Computed properties of Ag2Cu4Al (Imm2)

The starting structure is that of Cu (Fm-3m), with 1/7 of the Cu replaced by Al and 2/7 of the Cu replaced by Ag in one ordered arrangement.

Method
r2SCAN: meta-GGA DFT (VASP), gave the structure
PET-OMAD-S: machine-learned potential, relaxed for itself
SOGGA: plane-wave DFT (VASP), relaxed for itself

Computing times, on virtual CPUs of a shared Intel Xeon server
Method | k-points | One run
r2SCAN (VASP) | 14×14×14 | 6.2 min on 16 CPUs
SOGGA (VASP) | 14×14×14 | 2.5 min on 8 CPUs
PET-OMAD-S | n/a | under 1 s on 1 CPU
One run is the wall time to compute the 7-atom cell from scratch, at fixed geometry with those k-points, plus any analysis of its bands, orbitals and charges, which differs between methods.

SOGGA is a GGA for solids, which keeps the gradient expansion to second order. The density of states is a broadened average over interpolated bands, and can be 20% or more from the value at the Fermi level itself.

Structure
The crystal is orthorhombic (Imm2). Its primitive cell in extended XYZ format, in Å:
7
Lattice="-2.7868 0 0 0 3.4976 0 1.3934 -1.7488 -9.7655" pbc="T T T"
Al -1.393 1.749 -4.406
Cu 0 0 -8.181
Cu -1.393 1.749 -6.953
Cu 0 0 -5.679
Cu -1.393 1.749 -1.342
Ag -1.393 1.749 -9.66
Ag 0 0 -2.84

Properties
Property | r2SCAN | PET-OMAD-S | SOGGA
Formation energy (eV/atom) | 0.017 | −0.002 | −0.005
Volume per atom (Å³) | 13.60 | 13.35 | 13.22
Bulk modulus (GPa) | n/a | 130 | n/a
Density of states at E_F (states/eV per atom) | 0.27 | n/a | 0.28

It has no band gap in r2SCAN.

Stability
At 0 K, PET-OMAD-S finds a vibration that is very soft or unstable.